Relaxed structures: Zr3CN2

One point defect at a time was put into Zr3CN2: N-on-C antisite; Zr vacancy (next to 4 C and 2 N). The perfect cell has 30 atoms. Its lattice was held, and the atoms relaxed.

Zr3CN2 (I4/mmm), relaxed in PBE (GPAW):
{"group": "I4/mmm", "cell": {"a": 3.265, "c": 13.922}, "sites": [["C", "2b", 0, 0, 0.5], ["N", "4e", 0, 0, 0.1684], ["Zr", "2a", 0, 0, 0], ["Zr", "4e", 0, 0, 0.3358]]}

A neutral N-on-C antisite in Zr3CN2 (I4/mmm), 30-atom cell, relaxed in PBE (GPAW):
{"group": "I4/m", "cell": {"a": 7.301, "c": 13.922}, "sites": [["C", "8h", 0.1004, 0.699, 0], ["N", "2b", 0, 0, 0.5], ["N", "4e", 0, 0, 0.1697], ["N", "16i", 0.0994, 0.7012, 0.332], ["Zr", "2a", 0, 0, 0], ["Zr", "4e", 0, 0, 0.3355], ["Zr", "8h", 0.1012, 0.699, 0.5], ["Zr", "16i", 0.0995, 0.7002, 0.1643]]}

A neutral Zr vacancy (next to 4 C and 2 N) in Zr3CN2 (I4/mmm), 30-atom cell, relaxed in PBE (GPAW):
{"group": "I4/m", "cell": {"a": 7.301, "c": 13.922}, "sites": [["C", "2b", 0, 0, 0.5], ["C", "8h", 0.1023, 0.6923, 0], ["N", "4e", 0, 0, 0.1769], ["N", "16i", 0.1013, 0.6999, 0.333], ["Zr", "4e", 0, 0, 0.3378], ["Zr", "8h", 0.1079, 0.6986, 0.5], ["Zr", "16i", 0.097, 0.7043, 0.1624]]}
